HfZr3Se12 (Cm)

HfZr3Se12 was built from HfSe3 (P21/m) by replacing 75% of the Hf by Zr in an ordered pattern.

HSE06+D3: hybrid DFT (VASP), gave the structure
r2SCAN+D3(BJ): meta-GGA DFT (our DFT code), relaxed for itself
r2SCAN+rVV10: meta-GGA DFT (our DFT code), relaxed for itself

Computing times, on virtual CPUs of a shared AMD EPYC server
Method | k-points | One run
HSE06+D3 (VASP) | 2×2×2 | not given
r2SCAN+D3(BJ) (our DFT code) | 5×5×5 | 4.8 min on 2 CPUs
r2SCAN+rVV10 (our DFT code) | 5×5×5 | 2.4 min on 2 CPUs
MS1 (VASP) | 5×5×5 | not given
One run is the wall time to compute the 16-atom cell from scratch, at fixed geometry with those k-points, plus any analysis of its bands, orbitals and charges, which differs between methods. Semilocal runs correct the energies, forces and stresses of HSE06+D3 (VASP) for a coarse k-mesh, and a single run's time leaves them out.

HSE06+D3 (VASP): In tests on layered crystals, this functional mostly had a layer's own lattice within 1%, but put the layers 2 to 3% too far apart. The HSE06+D3 k-mesh is coarse, which can put its gap about 0.1 eV off.

Monoclinic, Cm (No. 8), with a = 10.786 Å, b = 7.474 Å, c = 10.439 Å, β = 113.6°
Se 2a (0.2352, 0, 0.1794), 2a (0.7344, 0, 0.1784), 4b (0.0147, 0.248, 0.8203), 2a (0.5171, 0, 0.1752), 2a (0.0173, 0, 0.1745), 4b (0.2327, 0.248, 0.8241), 2a (0.7713, 0, 0.5533), 2a (0.2696, 0, 0.5533), 4b (0.4801, 0.251, 0.4484)
Zr 2a (0.5600, 0, 0.6546), 4b (0.1903, 1/4, 0.3465)
Hf 2a (0.0594, 0, 0.6529)

Hf has 8 Se at 2.70 to 2.85 Å; Zr has 8 Se at 2.72 to 2.88 Å.

Band gap (eV): HSE06+D3 gives 1.16, r2SCAN+D3(BJ) gives 0.60, r2SCAN+rVV10 gives 0.59
Formation energy (eV/atom): r2SCAN+D3(BJ) gives −1.232, r2SCAN+rVV10 gives −1.229
Volume per atom (Å³): HSE06+D3 gives 24.09, r2SCAN+D3(BJ) gives 23.87, r2SCAN+rVV10 gives 23.96
Harmonic-mean electron mass (m_e): r2SCAN+D3(BJ) gives 0.419, r2SCAN+rVV10 gives 0.422
Harmonic-mean hole mass (m_e): r2SCAN+D3(BJ) gives 0.56, r2SCAN+rVV10 gives 0.55

In HSE06+D3 the gap is indirect; the conduction edge is mainly Se p. rVV10 in our DFT code disagrees on the band gap, giving 0.14 eV.